Relaxed structures from a DFT study of interstitial Cr in LiNbO3 (R3c)

They can include metastable forms and reference structures, such as a clean host or a free molecule. Learned potentials proposed many of the starting structures, and made any amorphous part.

A periodic cell (CrLi16Nb16O48, charge +4, atomic moments summing to 1.8 μB), relaxed in r2SCAN:
81
Lattice="-5.1376 -8.8986 0 -10.2753 0 0 -5.1376 -2.9662 -9.2559" pbc="T T T"
Li -12.813 -7.366 -9.251
Nb -17.859 -10.347 -8.637
Nb -12.903 -10.323 -8.6
Nb -15.443 -6.043 -8.614
Nb -10.275 -5.925 -8.437
O -14.546 -10.57 -7.672
O -9.399 -10.437 -7.743
O -17.287 -8.812 -7.68
O -14.407 -7.313 -7.666
O -14.64 -4.414 -7.735
O -6.765 -2.894 -7.689
O -12.174 -8.896 -7.633
O -9.254 -7.28 -7.605
O -11.956 -6.149 -7.599
O -6.761 -6.087 -7.632
O -9.61 -4.37 -7.604
O -11.9 -2.803 -7.634
Li -10.285 -8.806 -6.964
Li -12.769 -4.486 -6.981
Li -7.753 -4.482 -6.958
Li -15.413 -8.897 -6.894
Nb -5.071 -2.935 -6.766
Nb -7.675 -7.468 -6.23
Nb -12.909 -7.428 -6.218
Nb -10.241 -2.893 -6.235
O -8.322 -5.836 -5.352
O -11.32 -4.306 -5.37
O -16.109 -10.304 -5.345
O -13.862 -8.803 -5.345
O -8.687 -8.776 -5.319
O -11.176 -7.679 -5.349
O -16.291 -7.606 -5.343
O -13.546 -5.905 -5.297
O -13.891 -3.139 -5.302
O -8.617 -3.129 -5.302
O -10.885 -10.499 -5.245
O -6.028 -4.174 -5.242
Li -10.274 -5.952 -4.761
Li -17.966 -10.373 -4.653
Li -12.871 -10.365 -4.63
Li -15.427 -5.977 -4.647
Cr -5.155 -3.015 -4.107
Nb -12.722 -4.458 -3.985
Nb -15.419 -8.894 -3.9
Nb -10.309 -8.834 -3.943
Nb -7.782 -4.521 -3.938
O -4.342 -4.366 -3.1
O -6.824 -2.951 -3.075
O -4.301 -1.558 -3.095
O -11.937 -9.086 -3.031
O -6.837 -9.129 -3.045
O -9.57 -7.359 -3.025
O -14.771 -7.313 -3.046
O -11.862 -5.83 -3.026
O -6.72 -5.788 -3.025
O -9.421 -4.608 -3.024
O -12.181 -2.931 -3.031
O -9.25 -1.348 -3.033
Li -12.902 -7.418 -2.359
Li -7.68 -7.464 -2.342
Li -10.262 -2.915 -2.335
Li -5.158 -2.956 -1.778
Nb -10.266 -5.936 -1.64
Nb -5.167 -5.925 -1.584
Nb -7.693 -1.478 -1.595
Nb -2.575 -1.508 -1.594
O -8.399 -8.842 -0.771
O -13.729 -6.097 -0.789
O -8.702 -2.862 -0.778
O -13.504 -8.837 -0.729
O -11.238 -7.314 -0.727
O -6.142 -7.285 -0.721
O -8.607 -6.096 -0.711
O -10.979 -4.416 -0.713
O -5.796 -4.399 -0.65
O -3.583 -2.824 -0.662
O -11.187 -1.691 -0.728
O -6.057 -1.685 -0.644
Li -15.413 -8.912 -0.462
Li -2.636 -4.443 -0.011
Li -5.106 -0.06 -0.007

A periodic cell (CrLi16Nb16O48, charge +2, atomic moments summing to 1.8 μB), relaxed in r2SCAN:
81
Lattice="-5.1376 -8.8986 0 -10.2753 0 0 -5.1376 -2.9662 -9.2559" pbc="T T T"
Li -12.826 -7.394 -9.254
Li -7.73 -7.408 -9.253
Nb -17.922 -10.361 -8.587
Nb -12.886 -10.346 -8.584
Nb -15.419 -5.989 -8.584
Nb -10.272 -5.932 -8.457
O -14.545 -10.57 -7.68
O -9.383 -10.48 -7.732
O -17.288 -8.819 -7.675
O -14.409 -7.318 -7.676
O -6.783 -6.107 -7.655
O -14.655 -4.435 -7.728
O -6.782 -2.893 -7.734
O -11.875 -2.824 -7.65
O -12.17 -8.876 -7.648
O -9.274 -7.299 -7.622
O -11.961 -6.126 -7.627
O -9.595 -4.383 -7.619
Li -12.798 -4.471 -6.953
Li -7.739 -4.479 -6.953
Li -15.413 -8.901 -6.916
Li -10.276 -8.856 -6.95
Nb -5.135 -2.962 -6.604
Nb -12.885 -7.419 -6.23
Nb -7.686 -7.45 -6.232
Nb -10.26 -2.931 -6.229
O -11.177 -7.627 -5.354
O -8.361 -5.862 -5.362
O -11.298 -4.31 -5.36
O -10.955 -10.39 -5.297
O -16.096 -10.308 -5.349
O -13.855 -8.785 -5.347
O -8.692 -8.784 -5.334
O -16.299 -7.604 -5.34
O -13.54 -5.887 -5.33
O -6.083 -4.29 -5.296
O -13.801 -3.122 -5.296
O -8.606 -3.131 -5.326
Li -10.273 -5.928 -4.681
Li -17.948 -10.364 -4.649
Li -12.881 -10.357 -4.641
Li -15.416 -5.976 -4.641
Cr -5.144 -2.966 -4.168
Nb -10.311 -8.845 -3.953
Nb -7.732 -4.51 -3.956
Nb -12.781 -4.444 -3.953
Nb -15.414 -8.898 -3.906
O -6.836 -9.111 -3.056
O -14.747 -7.328 -3.052
O -4.322 -4.465 -3.086
O -6.847 -2.93 -3.08
O -4.257 -1.51 -3.083
O -11.948 -9.07 -3.03
O -9.587 -7.366 -3.033
O -11.863 -5.816 -3.035
O -6.734 -5.812 -3.024
O -9.388 -4.629 -3.044
O -12.154 -2.926 -3.026
O -9.254 -1.365 -3.05
Li -12.87 -7.415 -2.324
Li -7.697 -7.444 -2.322
Li -10.257 -2.949 -2.325
Li -5.147 -2.964 -1.839
Nb -10.274 -5.929 -1.627
Nb -5.149 -5.921 -1.604
Nb -7.695 -1.477 -1.604
Nb -2.575 -1.497 -1.605
O -8.412 -8.843 -0.778
O -13.731 -6.094 -0.773
O -8.693 -2.865 -0.781
O -13.515 -8.847 -0.735
O -11.265 -7.295 -0.732
O -6.136 -7.278 -0.738
O -8.604 -6.109 -0.726
O -10.962 -4.399 -0.731
O -5.804 -4.393 -0.672
O -3.576 -2.831 -0.674
O -11.187 -1.679 -0.734
O -6.045 -1.678 -0.668
Li -15.416 -8.898 -0.23
Li -5.129 -0.023 -0.001

A periodic cell (CrLi16Nb16O48, charge +2, atomic moments summing to 3.6 μB), relaxed in r2SCAN:
81
Lattice="-5.1376 -8.8986 0 -10.2753 0 0 -5.1376 -2.9662 -9.2559" pbc="T T T"
Li -7.748 -7.419 -9.248
Nb -17.871 -10.388 -8.656
Nb -12.903 -10.315 -8.608
Nb -15.43 -6.033 -8.635
Nb -10.277 -5.926 -8.431
O -9.413 -10.487 -7.757
O -14.539 -10.569 -7.675
O -14.403 -7.325 -7.681
O -14.679 -4.437 -7.705
O -6.783 -2.901 -7.732
O -12.163 -8.886 -7.638
O -17.327 -8.838 -7.639
O -9.281 -7.292 -7.609
O -11.968 -6.128 -7.612
O -6.785 -6.106 -7.636
O -9.592 -4.378 -7.604
O -11.877 -2.839 -7.647
Li -12.81 -4.476 -6.953
Li -7.739 -4.486 -6.951
Li -15.425 -8.905 -6.917
Li -10.263 -8.846 -6.948
Nb -5.124 -2.941 -6.72
Nb -7.648 -7.453 -6.27
Nb -12.902 -7.426 -6.226
Nb -10.268 -2.92 -6.227
O -16.113 -10.306 -5.35
O -11.186 -7.645 -5.353
O -8.361 -5.853 -5.355
O -11.322 -4.303 -5.36
O -10.92 -10.453 -5.279
O -13.855 -8.802 -5.35
O -8.701 -8.752 -5.301
O -16.28 -7.603 -5.336
O -13.548 -5.898 -5.318
O -6.065 -4.215 -5.278
O -13.876 -3.13 -5.295
O -8.623 -3.121 -5.318
Li -17.972 -10.361 -4.67
Li -15.425 -5.95 -4.653
Li -10.275 -5.932 -4.707
Li -12.862 -10.369 -4.645
Cr -5.156 -2.967 -4.073
Nb -10.286 -8.839 -3.975
Nb -7.736 -4.537 -3.998
Nb -12.778 -4.45 -3.957
Nb -15.415 -8.895 -3.903
O -4.317 -4.464 -3.069
O -4.257 -1.51 -3.06
O -9.255 -1.364 -3.05
O -11.941 -9.072 -3.035
O -6.831 -9.114 -3.048
O -9.59 -7.374 -3.007
O -14.746 -7.336 -3.038
O -11.864 -5.82 -3.04
O -6.72 -5.807 -3.021
O -9.394 -4.6 -3.029
O -12.17 -2.927 -3.028
O -6.836 -2.927 -3.05
Li -12.863 -7.424 -2.338
Li -7.685 -7.448 -2.336
Li -10.257 -2.932 -2.333
Li -5.144 -2.969 -1.772
Nb -10.24 -5.9 -1.683
Nb -5.155 -5.921 -1.599
Nb -7.671 -1.49 -1.636
Nb -2.58 -1.499 -1.6
O -8.41 -8.84 -0.775
O -13.73 -6.099 -0.78
O -8.698 -2.849 -0.77
O -13.496 -8.849 -0.747
O -11.238 -7.26 -0.683
O -6.136 -7.288 -0.733
O -8.579 -6.098 -0.726
O -10.998 -4.399 -0.711
O -5.797 -4.398 -0.651
O -3.572 -2.827 -0.654
O -11.184 -1.675 -0.738
O -6.042 -1.683 -0.651
Li -15.397 -8.905 -0.349
Li -7.681 -4.405 -0.003
Li -5.119 -0.03 -0.006

A periodic cell (CrLi16Nb16O48, charge +6), relaxed in r2SCAN:
81
Lattice="-5.1376 -8.8986 0 -10.2753 0 0 -5.1376 -2.9662 -9.2559" pbc="T T T"
Nb -17.897 -10.351 -8.592
Nb -12.945 -10.299 -8.615
Nb -15.461 -6.052 -8.615
Nb -10.284 -5.931 -8.41
O -14.573 -10.563 -7.666
O -9.411 -10.467 -7.683
O -17.284 -8.811 -7.663
O -14.426 -7.332 -7.659
O -14.65 -4.429 -7.71
O -6.82 -2.918 -7.705
O -12.204 -8.909 -7.61
O -9.268 -7.286 -7.579
O -11.974 -6.155 -7.595
O -6.759 -6.102 -7.615
O -9.63 -4.375 -7.581
O -11.908 -2.793 -7.608
Li -10.322 -8.818 -7.071
Li -12.77 -4.468 -7.085
Li -7.789 -4.531 -7.013
Li -15.433 -8.902 -6.879
Nb -5.175 -2.983 -6.788
Nb -7.673 -7.526 -6.243
Nb -12.986 -7.402 -6.246
Nb -10.216 -2.869 -6.241
O -11.199 -7.642 -5.367
O -8.329 -5.85 -5.366
O -11.315 -4.297 -5.365
O -16.099 -10.307 -5.327
O -13.871 -8.781 -5.324
O -8.686 -8.806 -5.272
O -16.312 -7.619 -5.318
O -13.583 -5.886 -5.272
O -8.597 -3.114 -5.279
O -10.869 -10.525 -5.221
O -6.007 -4.143 -5.228
O -13.972 -3.131 -5.219
Li -10.269 -5.929 -4.83
Li -12.894 -10.333 -4.654
Li -5.19 -5.99 -4.655
Li -17.921 -10.367 -4.647
Nb -10.37 -8.734 -4.036
Nb -7.811 -4.585 -4.006
Nb -12.673 -4.466 -4.032
Cr -5.128 -2.96 -4.004
Nb -15.422 -8.901 -3.88
O -4.387 -4.284 -3.113
O -6.673 -2.971 -3.118
O -4.385 -1.64 -3.114
O -6.852 -9.156 -3.038
O -11.925 -9.144 -3.037
O -9.595 -7.358 -3.027
O -14.785 -7.313 -3.022
O -11.873 -5.825 -3.019
O -6.694 -5.755 -3.028
O -9.402 -4.617 -3.029
O -12.247 -2.925 -3.026
O -9.231 -1.356 -3.024
Li -7.716 -7.491 -2.37
Li -10.244 -2.933 -2.351
Li -12.921 -7.399 -2.338
Li -5.176 -2.979 -1.703
Nb -10.294 -5.947 -1.628
Nb -2.54 -1.507 -1.551
Nb -7.723 -1.437 -1.553
Nb -5.197 -5.973 -1.546
O -8.421 -8.845 -0.787
O -13.749 -6.106 -0.77
O -8.697 -2.862 -0.78
O -13.53 -8.828 -0.691
O -11.265 -7.307 -0.709
O -6.154 -7.314 -0.685
O -8.612 -6.092 -0.716
O -10.988 -4.404 -0.723
O -3.591 -2.822 -0.654
O -11.167 -1.682 -0.702
O -5.801 -4.415 -0.637
O -6.07 -1.693 -0.64
Li -15.418 -8.914 -0.462
Li -2.65 -4.455 -0.048
Li -7.679 -4.388 -0.03
Li -5.131 -0.058 -0.041

A periodic cell (CrLi16Nb16O48, charge +3, atomic moments summing to 2.7 μB), relaxed in r2SCAN:
81
Lattice="-5.1376 -8.8986 0 -10.2753 0 0 -5.1376 -2.9662 -9.2559" pbc="T T T"
Li -12.818 -7.377 -9.251
Nb -17.891 -10.356 -8.614
Nb -12.901 -10.323 -8.608
Nb -15.437 -6.019 -8.608
Nb -10.273 -5.931 -8.434
O -14.54 -10.574 -7.678
O -9.401 -10.475 -7.73
O -17.29 -8.82 -7.677
O -14.41 -7.311 -7.672
O -14.649 -4.419 -7.729
O -6.775 -2.903 -7.726
O -12.174 -8.887 -7.642
O -9.265 -7.293 -7.604
O -11.962 -6.136 -7.608
O -6.771 -6.097 -7.645
O -9.605 -4.377 -7.603
O -11.891 -2.814 -7.641
Li -10.285 -8.838 -6.955
Li -12.786 -4.474 -6.96
Li -7.747 -4.485 -6.951
Li -15.411 -8.9 -6.907
Nb -5.128 -2.959 -6.711
Nb -7.677 -7.458 -6.226
Nb -12.897 -7.425 -6.222
Nb -10.259 -2.916 -6.224
O -13.855 -8.8 -5.351
O -11.174 -7.655 -5.354
O -8.336 -5.847 -5.359
O -11.323 -4.299 -5.359
O -10.906 -10.455 -5.291
O -16.109 -10.303 -5.35
O -8.68 -8.78 -5.32
O -16.289 -7.599 -5.344
O -13.543 -5.901 -5.312
O -6.049 -4.214 -5.291
O -13.879 -3.133 -5.295
O -8.617 -3.126 -5.311
Li -17.963 -10.378 -4.655
Li -12.861 -10.366 -4.651
Li -15.422 -5.955 -4.652
Li -10.277 -5.934 -4.739
Cr -5.146 -2.97 -4.081
Nb -10.305 -8.835 -3.952
Nb -12.772 -4.454 -3.956
Nb -7.748 -4.511 -3.954
Nb -15.414 -8.899 -3.905
O -4.318 -4.459 -3.067
O -6.843 -2.936 -3.064
O -4.264 -1.508 -3.064
O -11.937 -9.082 -3.036
O -6.83 -9.117 -3.046
O -9.576 -7.36 -3.03
O -14.756 -7.331 -3.043
O -11.867 -5.825 -3.027
O -6.73 -5.798 -3.025
O -9.399 -4.615 -3.038
O -12.172 -2.928 -3.028
O -9.252 -1.357 -3.038
Li -7.683 -7.453 -2.34
Li -12.886 -7.423 -2.346
Li -10.262 -2.93 -2.338
Li -5.14 -2.965 -1.782
Nb -10.274 -5.93 -1.644
Nb -5.15 -5.916 -1.6
Nb -7.691 -1.483 -1.599
Nb -2.578 -1.501 -1.599
O -8.407 -8.838 -0.778
O -13.729 -6.102 -0.774
O -8.696 -2.865 -0.778
O -13.502 -8.842 -0.734
O -11.248 -7.302 -0.724
O -6.143 -7.276 -0.735
O -8.609 -6.095 -0.718
O -10.973 -4.407 -0.724
O -5.797 -4.398 -0.651
O -3.573 -2.825 -0.653
O -11.182 -1.684 -0.733
O -6.049 -1.684 -0.649
Li -15.414 -8.901 -0.416
Li -2.618 -4.447 -0.004
Li -5.115 -0.043 -0.004

A periodic cell (CrLi16Nb16O48, charge +5, atomic moments summing to 0.9 μB), relaxed in r2SCAN:
81
Lattice="-5.1376 -8.8986 0 -10.2753 0 0 -5.1376 -2.9662 -9.2559" pbc="T T T"
Nb -17.862 -10.349 -8.636
Nb -12.904 -10.324 -8.588
Nb -15.446 -6.057 -8.622
Nb -10.27 -5.921 -8.432
O -14.552 -10.558 -7.66
O -9.391 -10.43 -7.714
O -17.276 -8.808 -7.68
O -14.402 -7.314 -7.665
O -14.611 -4.428 -7.746
O -6.762 -2.89 -7.663
O -12.178 -8.898 -7.626
O -9.251 -7.281 -7.604
O -11.946 -6.162 -7.589
O -6.748 -6.086 -7.617
O -9.612 -4.365 -7.595
O -11.9 -2.791 -7.623
Li -10.296 -8.795 -6.977
Li -12.739 -4.489 -7.021
Li -7.752 -4.492 -7.001
Li -15.406 -8.886 -6.889
Nb -5.045 -2.97 -6.79
Nb -7.667 -7.509 -6.253
Nb -12.918 -7.424 -6.217
Nb -10.22 -2.87 -6.238
O -8.346 -5.852 -5.363
O -11.304 -4.309 -5.38
O -16.115 -10.309 -5.33
O -13.875 -8.796 -5.343
O -8.691 -8.784 -5.31
O -11.184 -7.714 -5.344
O -16.301 -7.609 -5.336
O -13.549 -5.901 -5.283
O -13.913 -3.138 -5.29
O -8.604 -3.112 -5.28
O -10.853 -10.553 -5.201
O -6.033 -4.182 -5.241
Li -10.297 -5.983 -4.797
Li -15.43 -6.001 -4.66
Li -17.972 -10.377 -4.641
Li -12.883 -10.334 -4.634
Cr -5.214 -3.027 -4.08
Nb -7.82 -4.581 -3.991
Nb -12.683 -4.443 -4.024
Nb -15.422 -8.893 -3.894
Nb -10.294 -8.823 -3.928
O -4.368 -4.281 -3.145
O -6.741 -2.962 -3.095
O -4.32 -1.567 -3.083
O -11.94 -9.115 -3.039
O -6.838 -9.125 -3.033
O -9.566 -7.352 -3.019
O -14.783 -7.3 -3.041
O -11.859 -5.816 -3.033
O -6.709 -5.762 -3.022
O -9.416 -4.604 -3.016
O -12.193 -2.925 -3.033
O -9.243 -1.34 -3.024
Li -12.904 -7.4 -2.384
Li -7.685 -7.466 -2.333
Li -10.253 -2.909 -2.337
Li -5.149 -2.908 -1.755
Nb -10.27 -5.934 -1.632
Nb -5.182 -5.942 -1.564
Nb -2.573 -1.506 -1.587
Nb -7.702 -1.45 -1.572
O -8.394 -8.842 -0.757
O -13.734 -6.095 -0.79
O -8.694 -2.863 -0.79
O -13.522 -8.827 -0.709
O -11.243 -7.316 -0.728
O -6.14 -7.292 -0.7
O -8.609 -6.101 -0.706
O -10.988 -4.416 -0.712
O -5.79 -4.387 -0.666
O -3.582 -2.821 -0.653
O -11.186 -1.697 -0.724
O -6.067 -1.672 -0.626
Li -15.427 -8.925 -0.533
Li -7.672 -4.398 -0.004
Li -2.646 -4.442 -0.029
Li -5.101 -0.056 -0.011

A periodic cell (CrLi16Nb16O48, charge +6), relaxed in r2SCAN:
81
Lattice="-5.1376 -8.8986 0 -10.2753 0 0 -5.1376 -2.9662 -9.2559" pbc="T T T"
Li -7.655 -7.401 -9.124
Li -10.254 -2.921 -8.833
Nb -17.944 -10.382 -8.523
Nb -15.33 -5.939 -8.544
Nb -10.206 -5.869 -8.536
Nb -12.793 -10.381 -8.439
O -9.324 -10.58 -7.662
O -17.256 -8.828 -7.686
O -12.069 -8.835 -7.668
O -14.338 -7.288 -7.656
O -9.212 -7.224 -7.671
O -11.907 -6.073 -7.666
O -6.725 -6.109 -7.665
O -14.63 -4.387 -7.662
O -6.671 -2.888 -7.687
O -14.472 -10.53 -7.596
O -9.57 -4.344 -7.613
O -11.783 -2.813 -7.583
Li -10.148 -8.869 -7.191
Li -15.385 -8.836 -7.051
Li -7.695 -4.487 -7.04
Li -12.763 -4.422 -6.969
Nb -12.707 -7.315 -6.312
Nb -5.065 -3.119 -6.305
Nb -7.629 -7.384 -6.245
Nb -10.326 -2.901 -6.164
O -10.993 -10.398 -5.404
O -8.634 -8.789 -5.401
O -16.231 -7.595 -5.351
O -13.709 -8.752 -5.336
O -11.072 -7.547 -5.329
O -13.433 -5.865 -5.327
O -8.321 -5.858 -5.349
O -6.065 -4.372 -5.294
O -11.227 -4.302 -5.284
O -13.721 -3.174 -5.314
O -8.564 -3.084 -5.299
O -16.089 -10.3 -5.206
Li -15.311 -5.946 -4.709
Li -10.204 -5.88 -4.723
Li -12.84 -1.507 -4.697
Li -7.673 -1.475 -4.593
Nb -10.284 -9.097 -4.262
Nb -15.13 -8.816 -4.073
Nb -7.757 -4.294 -4.049
Nb -12.803 -4.453 -3.926
O -12.135 -2.852 -3.05
O -11.745 -9.056 -3.013
O -14.711 -7.309 -3.022
O -6.888 -6.048 -2.957
O -11.759 -5.818 -3.017
O -9.31 -4.688 -3.026
O -4.239 -4.656 -3.043
O -6.975 -2.93 -3.013
O -9.183 -1.285 -3.025
O -4.059 -1.255 -3.043
O -6.857 -8.706 -2.929
O -9.189 -7.433 -2.939
Li -10.173 -2.889 -2.352
Li -5.116 -2.949 -2.363
Li -12.757 -7.476 -2.348
Cr -7.647 -7.379 -2.242
Li -10.23 -8.962 -1.665
Nb -10.33 -5.853 -1.598
Nb -4.97 -5.85 -1.581
Nb -2.494 -1.595 -1.611
Nb -7.656 -1.475 -1.574
O -6.207 -7.273 -0.85
O -8.326 -8.744 -0.842
O -8.482 -6.215 -0.847
O -13.438 -8.803 -0.731
O -11.105 -7.364 -0.744
O -13.655 -6.081 -0.682
O -10.929 -4.392 -0.669
O -5.755 -4.37 -0.733
O -8.642 -2.843 -0.729
O -3.489 -2.831 -0.685
O -11.104 -1.649 -0.748
O -5.917 -1.562 -0.727
Li -15.362 -8.88 -0.113
Li -7.626 -4.457 -0.11

A periodic cell (CrLi16Nb16O48, charge +5, atomic moments summing to 0.9 μB), relaxed in r2SCAN:
81
Lattice="-5.1376 -8.8986 0 -10.2753 0 0 -5.1376 -2.9662 -9.2559" pbc="T T T"
Nb -18.039 -10.334 -8.552
Nb -12.943 -10.282 -8.607
Nb -10.322 -6.044 -8.59
Nb -15.374 -5.885 -8.439
O -9.442 -10.563 -7.673
O -14.588 -10.5 -7.652
O -17.347 -8.816 -7.664
O -9.587 -4.422 -7.689
O -11.908 -2.85 -7.715
O -12.215 -8.83 -7.632
O -14.444 -7.279 -7.582
O -9.331 -7.31 -7.596
O -11.963 -6.14 -7.625
O -6.836 -6.083 -7.597
O -6.82 -2.82 -7.63
O -14.718 -4.372 -7.509
Li -15.484 -8.873 -6.975
Li -10.336 -8.911 -7.008
Li -12.827 -4.467 -7.009
Li -7.756 -4.468 -6.908
Nb -10.281 -3.088 -6.511
Nb -5.386 -2.89 -6.364
Nb -7.66 -7.32 -6.285
Nb -12.853 -7.409 -6.23
O -16.352 -10.365 -5.267
O -10.956 -10.268 -5.342
O -8.517 -8.947 -5.259
O -13.882 -8.791 -5.325
O -16.338 -7.595 -5.316
O -11.155 -7.598 -5.343
O -8.422 -5.892 -5.317
O -13.534 -5.82 -5.347
O -11.341 -4.229 -5.347
O -6.208 -4.249 -5.326
O -8.774 -3.124 -5.309
O -13.677 -2.784 -5.24
Li -10.275 -5.893 -4.666
Li -5.215 -5.866 -4.637
Li -7.743 -1.523 -4.627
Cr -2.609 -1.485 -4.501
Li -10.329 -2.956 -3.955
Nb -15.342 -8.854 -3.939
Nb -10.374 -8.809 -3.901
Nb -12.888 -4.561 -3.91
Nb -7.746 -4.433 -3.879
O -6.898 -9.195 -3.149
O -4.29 -4.6 -3.061
O -12.163 -2.831 -3.137
O -4.059 -1.336 -3.13
O -11.971 -9.068 -2.996
O -14.772 -7.365 -2.989
O -9.626 -7.319 -3.031
O -11.906 -5.809 -2.986
O -6.763 -5.795 -3.018
O -9.489 -4.518 -3.039
O -7.083 -2.88 -3.024
O -9.388 -1.422 -3.028
Li -7.748 -7.428 -2.396
Li -5.176 -2.942 -2.391
Li -12.877 -7.425 -2.193
Li -10.266 -2.938 -1.864
Nb -10.317 -5.875 -1.575
Nb -5.192 -5.934 -1.6
Nb -7.726 -1.484 -1.562
Nb -2.59 -1.48 -1.485
O -13.547 -8.822 -0.746
O -8.444 -8.828 -0.72
O -6.189 -7.281 -0.71
O -11.313 -7.232 -0.726
O -13.799 -6.102 -0.717
O -8.619 -6.067 -0.708
O -5.871 -4.377 -0.707
O -10.957 -4.349 -0.657
O -3.567 -2.877 -0.71
O -6.06 -1.676 -0.71
O -8.742 -2.81 -0.621
O -11.187 -1.631 -0.642
Li -10.373 -8.875 -0.19
Li -15.409 -8.836 -0.109
Li -12.829 -4.476 -0.016
Li -7.757 -4.41 0

A periodic cell (CrLi16Nb16O48, charge +4, atomic moments summing to 1.8 μB), relaxed in r2SCAN:
81
Lattice="-5.1376 -8.8986 0 -10.2753 0 0 -5.1376 -2.9662 -9.2559" pbc="T T T"
Li -10.339 -11.841 -9.235
Nb -12.812 -10.3 -8.795
Nb -18.059 -10.43 -8.597
Nb -15.53 -5.854 -8.586
Nb -10.293 -5.911 -8.575
O -12.262 -8.828 -7.669
O -9.3 -7.283 -7.67
O -12.011 -6.098 -7.683
O -6.889 -6.12 -7.677
O -14.838 -4.359 -7.652
O -9.603 -4.345 -7.655
O -11.877 -2.791 -7.655
O -9.403 -10.506 -7.637
O -14.565 -10.368 -7.632
O -17.11 -8.873 -7.599
O -14.625 -7.403 -7.589
O -6.815 -2.7 -7.643
Li -10.337 -8.885 -6.97
Li -7.676 -4.396 -6.984
Li -12.93 -4.374 -6.949
Cr -15.491 -8.863 -6.783
Li -12.883 -10.313 -6.27
Nb -12.826 -7.286 -6.274
Nb -10.265 -3.026 -6.287
Nb -7.851 -7.338 -6.224
Nb -5.195 -2.924 -6.216
O -16.061 -10.18 -5.483
O -13.938 -8.791 -5.475
O -8.769 -8.748 -5.371
O -16.314 -7.619 -5.446
O -13.573 -5.815 -5.37
O -6.207 -4.283 -5.366
O -11.124 -10.291 -5.348
O -11.249 -7.565 -5.331
O -8.447 -5.83 -5.328
O -11.3 -4.249 -5.334
O -13.797 -3.095 -5.348
O -8.608 -2.993 -5.344
Li -7.743 -10.326 -4.683
Li -5.188 -5.885 -4.697
Li -10.327 -5.892 -4.543
Li -7.738 -1.491 -4.185
Nb -10.344 -8.877 -3.901
Nb -12.889 -4.378 -3.924
Nb -7.732 -4.406 -3.89
Nb -15.436 -8.85 -3.822
O -9.676 -7.327 -3.059
O -11.903 -5.749 -3.055
O -9.428 -4.593 -3.075
O -12.003 -9.08 -2.985
O -6.856 -9.019 -3.041
O -14.72 -7.31 -3.041
O -6.737 -5.762 -3.042
O -4.294 -4.578 -3.03
O -7.085 -2.871 -2.952
O -12.204 -2.839 -3.05
O -9.331 -1.33 -2.979
O -4.192 -1.335 -3.042
Li -7.783 -7.335 -2.467
Li -12.83 -7.388 -2.352
Li -5.186 -2.915 -2.35
Li -10.333 -2.962 -2.347
Nb -10.362 -5.882 -1.631
Nb -5.108 -5.835 -1.636
Nb -2.648 -1.448 -1.638
Nb -7.741 -1.493 -1.513
O -6.138 -7.262 -0.77
O -8.637 -6.049 -0.797
O -13.591 -8.811 -0.666
O -8.476 -8.808 -0.736
O -11.334 -7.244 -0.744
O -13.769 -6.04 -0.667
O -11.007 -4.332 -0.747
O -5.843 -4.35 -0.702
O -3.624 -2.798 -0.715
O -11.252 -1.632 -0.684
O -8.731 -2.836 -0.628
O -6.073 -1.616 -0.65
Li -7.732 -4.435 -0.055
Li -2.594 -4.37 -0.058
Li -10.336 -8.819 -0.048

A periodic cell (CrLi16Nb16O48, charge +3, atomic moments summing to 2.7 μB), relaxed in r2SCAN:
81
Lattice="-5.1376 -8.8986 0 -10.2753 0 0 -5.1376 -2.9662 -9.2559" pbc="T T T"
Cr -12.82 -7.422 -8.836
Nb -12.856 -10.464 -8.561
Nb -17.945 -10.385 -8.572
Nb -15.438 -5.878 -8.561
Nb -10.166 -5.93 -8.562
O -14.521 -10.563 -7.692
O -9.366 -10.586 -7.679
O -17.277 -8.853 -7.666
O -9.264 -7.329 -7.683
O -6.771 -6.145 -7.658
O -14.688 -4.4 -7.68
O -9.586 -4.418 -7.652
O -11.834 -2.861 -7.668
O -6.702 -2.829 -7.65
O -12.168 -8.815 -7.643
O -14.35 -7.293 -7.638
O -11.939 -6.171 -7.643
Li -10.259 -8.908 -6.958
Li -12.82 -4.482 -6.954
Li -7.68 -4.468 -7.049
Li -15.377 -8.901 -6.945
Nb -5.059 -2.915 -6.252
Nb -7.673 -7.49 -6.236
Nb -10.323 -2.96 -6.243
Nb -12.82 -7.424 -6.04
O -8.399 -5.906 -5.421
O -6.084 -4.361 -5.433
O -8.587 -3.127 -5.41
O -16.081 -10.322 -5.335
O -10.928 -10.337 -5.335
O -13.798 -8.823 -5.266
O -8.688 -8.812 -5.333
O -16.297 -7.625 -5.325
O -11.127 -7.574 -5.256
O -13.541 -5.88 -5.272
O -11.262 -4.327 -5.336
O -13.708 -3.154 -5.321
Li -15.42 -5.96 -4.619
Li -10.234 -5.888 -4.611
Li -12.817 -1.49 -4.605
Li -7.659 -1.514 -4.613
Nb -7.653 -4.45 -4.194
Nb -15.401 -8.948 -3.888
Nb -10.209 -8.905 -3.884
Nb -12.848 -4.43 -3.884
O -9.282 -4.707 -3.053
O -11.915 -9.142 -3.014
O -6.808 -9.107 -3.011
O -14.743 -7.371 -3.011
O -11.817 -5.795 -3.009
O -6.698 -5.744 -3.05
O -4.223 -4.601 -2.968
O -7.078 -2.983 -3.045
O -12.131 -2.906 -3.008
O -9.302 -1.398 -2.964
O -4.11 -1.392 -3.006
O -9.533 -7.412 -2.949
Li -7.62 -7.426 -2.412
Li -10.251 -3.048 -2.418
Li -5.161 -2.949 -2.387
Li -12.82 -7.429 -2.31
Li -7.73 -4.508 -1.8
Nb -5.124 -5.981 -1.636
Nb -10.287 -5.912 -1.641
Nb -7.655 -1.476 -1.631
Nb -2.547 -1.495 -1.613
O -13.498 -8.878 -0.716
O -8.375 -8.84 -0.712
O -11.25 -7.289 -0.725
O -6.149 -7.296 -0.741
O -13.75 -6.127 -0.709
O -8.531 -5.908 -0.657
O -6.011 -4.46 -0.665
O -10.917 -4.379 -0.738
O -8.529 -3.014 -0.665
O -3.548 -2.878 -0.711
O -11.134 -1.671 -0.7
O -6.006 -1.711 -0.729
Li -15.371 -8.876 -0.018
Li -12.808 -4.485 -0.009
Li -5.149 -0.01 -0.029
